Computed properties of BaZn2Al5 (Immm)

The starting structure is a calculated one from the Alexandria database (agm002252038).

Method
We optimised the atoms and lattice with plane-wave r2SCAN in our DFT code, keeping the symmetry. For comparison we relaxed it with PBEsol (our DFT code) and the machine-learned potential PET-MAD-S 1.6.

Computing times, on virtual CPUs of a shared Intel Xeon server
Method | k-points | One run
r2SCAN (our DFT code) | 9×9×9 | 2.6 min on 1 CPU
r2SCAN (GPAW) | 9×9×9 | not given
PBEsol (our DFT code) | 9×9×9 | 76 s on 1 CPU
r2SCAN+D3(BJ)+SOC (our DFT code) | 9×9×9 | 1.9 min on 2 CPUs
HSE06 (our DFT code) | 9×9×9 | 51 s on 12 CPUs
PET-MAD-S 1.6 | n/a | under 1 s on 1 CPU
One run is the wall time to compute the 8-atom cell from scratch, at fixed geometry with those k-points, plus any analysis of its bands, orbitals and charges, which differs between methods.

The density of states is a broadened average over interpolated bands, and can be 20% or more from the value at the Fermi level itself.

Structure
The crystal is orthorhombic (Immm). Its primitive cell in POSCAR format:
BaZn2Al5
1.0
-2.1341 3.6715 5.0941
2.1341 -3.6715 5.0941
2.1341 3.6715 -5.0941
Al Zn Ba
5 2 1
Direct
0.5 0 0.5
0.5399 0.358 0.1818
0.4601 0.642 0.8182
0.1762 0.358 0.8182
0.8238 0.642 0.1818
0.2525 0.7525 0.5
0.7475 0.2475 0.5
0 0 0

Properties
Property | r2SCAN | PBEsol | PET-MAD-S 1.6
Formation energy (eV/atom) | −0.176 | −0.163 | −0.188
Volume per atom (Å³) | 19.96 | 19.57 | 19.85
Bulk modulus (GPa) | n/a | 63 | 63
Density of states at E_F (states/eV per atom) | 0.25 | 0.29 | n/a
Shear modulus (GPa) | n/a | 42 | 40
Debye temperature from elasticity (K) | n/a | 381 | 376
Highest phonon at Γ (cm⁻¹) | n/a | 357 | 365

It has no band gap in r2SCAN. It has none in HSE06 either.

Stability
At 0 K, PBEsol finds no imaginary vibration at the zone centre.